Relaxed structures: CoNiSi4

One point defect at a time was put into CoNiSi4: Co-on-Si antisite (next to 4 Ni); Co-on-Ni antisite. The perfect cell has 48 atoms. Its lattice was held, and the atoms relaxed.

A neutral Co-on-Si antisite (next to 4 Ni) in CoNiSi4 (R-3m), 48-atom cell, spin-polarized, relaxed in PBE:
{"group": "R3m", "cell": {"a": 7.609, "c": 37.397}, "sites": [["Co", "3a", 0, 0, 0.1872], ["Co", "3a", 0, 0, 0.3755], ["Co", "3a", 0, 0, 0.6251], ["Co", "9b", 0.0008, 0.5004, 0.3749], ["Co", "9b", 0.1668, 0.3337, 0.9576], ["Ni", "3a", 0, 0, 0.122], ["Ni", "3a", 0, 0, 0.8747], ["Ni", "9b", 0.0005, 0.5003, 0.1259], ["Ni", "9b", 0.1714, 0.3427, 0.2091], ["Si", "3a", 0, 0, 0.0601], ["Si", "3a", 0, 0, 0.3132], ["Si", "3a", 0, 0, 0.4368], ["Si", "3a", 0, 0, 0.5646], ["Si", "3a", 0, 0, 0.6868], ["Si", "3a", 0, 0, 0.8122], ["Si", "3a", 0, 0, 0.9381], ["Si", "9b", 0.0004, 0.5002, 0.0613], ["Si", "9b", 0.0024, 0.5012, 0.4356], ["Si", "9b", 0.0126, 0.5063, 0.8136], ["Si", "9b", 0.1668, 0.3335, 0.02], ["Si", "9b", 0.1669, 0.3338, 0.5216], ["Si", "9b", 0.1671, 0.3342, 0.6462], ["Si", "9b", 0.1673, 0.3345, 0.2728], ["Si", "9b", 0.1718, 0.3437, 0.896]]}

A neutral Co-on-Ni antisite in CoNiSi4 (R-3m), 48-atom cell, relaxed in PBE:
{"group": "R3m", "cell": {"a": 7.609, "c": 37.397}, "sites": [["Co", "3a", 0, 0, 0.3752], ["Co", "3a", 0, 0, 0.6246], ["Co", "3a", 0, 0, 0.8744], ["Co", "9b", 0.1667, 0.3334, 0.7087], ["Co", "9b", 0.1669, 0.3337, 0.9581], ["Ni", "3a", 0, 0, 0.1256], ["Ni", "9b", 0.0006, 0.5003, 0.1252], ["Ni", "9b", 0.1668, 0.3336, 0.208], ["Si", "3a", 0, 0, 0.061], ["Si", "3a", 0, 0, 0.1884], ["Si", "3a", 0, 0, 0.3131], ["Si", "3a", 0, 0, 0.4359], ["Si", "3a", 0, 0, 0.5638], ["Si", "3a", 0, 0, 0.6868], ["Si", "3a", 0, 0, 0.8127], ["Si", "3a", 0, 0, 0.9381], ["Si", "9b", 0.0002, 0.5001, 0.6868], ["Si", "9b", 0.0002, 0.5001, 0.0609], ["Si", "9b", 0.0004, 0.5002, 0.4362], ["Si", "9b", 0.0005, 0.5002, 0.9389], ["Si", "9b", 0.0041, 0.5021, 0.5638], ["Si", "9b", 0.167, 0.3339, 0.6463], ["Si", "9b", 0.1671, 0.3341, 0.1457], ["Si", "9b", 0.1685, 0.3369, 0.5215]]}
